Hf3TiV2Si4Ge2 (Pmm2)

Hf3TiV2Si4Ge2 was built from Ti2VSi2Ge (Amm2; itself made from TiSi by substitution) by replacing 75% of the Ti by Hf in an ordered pattern.

PBEsol: plane-wave DFT (our DFT code), gave the structure
PET-OMat-S: machine-learned potential, relaxed for itself
r2SCAN: meta-GGA DFT (our DFT code), relaxed for itself

Computing times, on virtual CPUs of a shared AMD EPYC server
Method | k-points | One run
PBEsol (our DFT code) | 8×7×3 | 72 s on 1 CPU
r2SCAN (our DFT code) | 8×7×3 | 82 s on 1 CPU
TM (VASP) | 8×7×3 | not given
PET-OMat-S | n/a | under 1 s on 1 CPU
One run is the wall time to compute the 12-atom cell from scratch, at fixed geometry with those k-points, plus any analysis of its bands, orbitals and charges, which differs between methods.

A machine-learned potential finds that this structure, once disturbed, distorts and gains at least 239 meV per atom. The density of states is a broadened average over interpolated bands, and can be 20% or more from the value at the Fermi level itself.

The crystal is orthorhombic (Pmm2). Its primitive cell in extended XYZ format, in Å:
12
Lattice="0 3.7041 0 0 0 -4.4756 -11.16 0 0" pbc="T T T"
Si -9.545 0 -2.011
Si -9.544 1.852 -4.248
Si -1.653 0 -2.011
Si -1.688 1.852 -4.248
Hf -7.606 0 -4.248
Hf -7.586 1.852 -2.011
Hf -3.542 1.852 -2.011
Ti -3.536 0 -4.248
V -0.01 0 -4.248
V -0.039 1.852 -2.011
Ge -5.545 0 -2.011
Ge -5.507 1.852 -4.248

At 0 K, PBEsol finds it unstable, with imaginary vibration at the zone centre (down to 37i cm⁻¹).

Formation energy (eV/atom): PBEsol gives −0.423, PET-OMat-S gives −0.349, r2SCAN gives −0.343
Volume per atom (Å³): PBEsol gives 15.42, PET-OMat-S gives 16.12, r2SCAN gives 15.76
Density of states within 0.4 eV of E_F (states/eV per atom): PBEsol gives 0.73, r2SCAN gives 0.63

It has no band gap in PBEsol, and the states at the Fermi level are mainly V d and Hf d.